Monoclinic TaAu4 from first principles

This crystal was built from VAu4 (I4/m) by replacing V by Ta.

We optimised the atoms and lattice with plane-wave PBEsol, keeping the symmetry. For comparison we relaxed it with the hybrid HSE06, the machine-learned potential SevenNet-l3i5 and r2SCAN.

Computing times, on virtual CPUs of a shared AMD EPYC server
Method | k-points | One run
PBEsol | 8×8×3 | 58 s on 1 CPU
r2SCAN | 8×8×3 | 49 s on 1 CPU
HISS | 8×8×3 | 71 s on 8 CPUs
HSE06 | 8×8×3 | 70 s on 8 CPUs
SevenNet-l3i5 | n/a | under 1 s on 1 CPU
One run is the wall time to compute the 10-atom cell from scratch, at fixed geometry with those k-points, plus any analysis of its bands, orbitals and charges, which differs between methods.

The relaxed crystal lies within 0.1 Å of the higher symmetry I4/m. In a test of crystals so near a higher symmetry, about one in twenty had stopped over 1 meV per atom short of its minimum. HSE06 tends to make a metal's bands too wide and its moments too large, so a GGA is often nearer to measurement. The density of states is a broadened average over interpolated bands, and can be 20% or more from the value at the Fermi level itself.

The crystal is monoclinic (C2/m). Its 10-atom cell in fractional coordinates:
a, b, c = 4.186, 4.963, 8.978 Å; α, β, γ = 90.19°, 90°, 65.06°
Ta 0 0 0
Ta 0.5 0 0.5
Au 0.9047 0.1906 0.7004
Au 0.5953 0.8094 0.7996
Au 0.2001 0.5998 0.595
Au 0.2999 0.4002 0.905
Au 0.4047 0.1906 0.2004
Au 0.0953 0.8094 0.2996
Au 0.7001 0.5998 0.095
Au 0.7999 0.4002 0.405

Property | PBEsol | HSE06 | SevenNet-l3i5 | r2SCAN
Formation energy (eV/atom) | −0.026 | 0.043 | −0.009 | 0.022
Volume per atom (Å³) | 16.91 | 17.25 | 17.77 | 17.30
Bulk modulus (GPa) | 198 | n/a | 166 | 183
Density of states within 0.4 eV of E_F (states/eV per atom) | 0.65 | 0.49 | n/a | 0.60
Shear modulus (GPa) | 29 | n/a | 15 | 25
Debye temperature from elasticity (K) | 162 | n/a | 120 | 151

It has no band gap in PBEsol, and the states at the Fermi level are mainly Ta d and Au d. It has none in HISS or HSE06 either.

At 0 K, PBEsol finds no imaginary vibration at the zone centre.